Relaxed structures: Al3InO6

In Al3InO6, every Al atom was replaced by Sc or Ga. Each began in the structure of Al3InO6, and the atoms and the lattice relaxed within its symmetry.

Sc3InO6 (Pc), relaxed in PBEsol (VASP):
{"group": "Pc", "cell": {"a": 5.364, "b": 5.499, "c": 9.444, "beta": 124.42}, "sites": [["In", "2a", 0.8708, 0.2821, 0.6179], ["O", "2a", 0.0448, 0.4913, 0.9946], ["O", "2a", 0.2524, 0.1384, 0.854], ["O", "2a", 0.4476, 0.3604, 0.3437], ["O", "2a", 0.5312, 0.1522, 0.6517], ["O", "2a", 0.7603, 0.3413, 0.1522], ["O", "2a", 0.9551, 0.0012, 0.9955], ["Sc", "2a", 0.1364, 0.2243, 0.3875], ["Sc", "2a", 0.3604, 0.2175, 0.1147], ["Sc", "2a", 0.6411, 0.2781, 0.8881]]}

InGa3O6 (Pc), relaxed in PBEsol (VASP):
{"group": "Pc", "cell": {"a": 5.134, "b": 5.247, "c": 9.091, "beta": 124.26}, "sites": [["Ga", "2a", 0.1389, 0.2262, 0.3893], ["Ga", "2a", 0.3586, 0.2151, 0.1132], ["Ga", "2a", 0.642, 0.2679, 0.8898], ["In", "2a", 0.8814, 0.2889, 0.6264], ["O", "2a", 0.0406, 0.482, 0.9833], ["O", "2a", 0.2684, 0.1217, 0.8615], ["O", "2a", 0.4338, 0.3714, 0.3359], ["O", "2a", 0.5215, 0.1562, 0.6556], ["O", "2a", 0.7592, 0.3229, 0.1528], ["O", "2a", 0.9557, 0.0006, 0.4922]]}

InGa3O6 (Pc), held on the lattice of Al3InO6, relaxed in PBEsol (VASP):
{"group": "Pc", "cell": {"a": 4.96, "b": 5.107, "c": 8.766, "beta": 124.01}, "sites": [["Ga", "2a", 0.1392, 0.2275, 0.3894], ["Ga", "2a", 0.3597, 0.2077, 0.117], ["Ga", "2a", 0.6424, 0.2688, 0.8907], ["In", "2a", 0.8894, 0.2962, 0.6321], ["O", "2a", 0.0413, 0.4748, 0.9795], ["O", "2a", 0.2702, 0.1134, 0.8606], ["O", "2a", 0.4321, 0.3787, 0.3346], ["O", "2a", 0.5184, 0.16, 0.654], ["O", "2a", 0.7584, 0.3178, 0.1519], ["O", "2a", 0.9488, 0.0069, 0.4902]]}
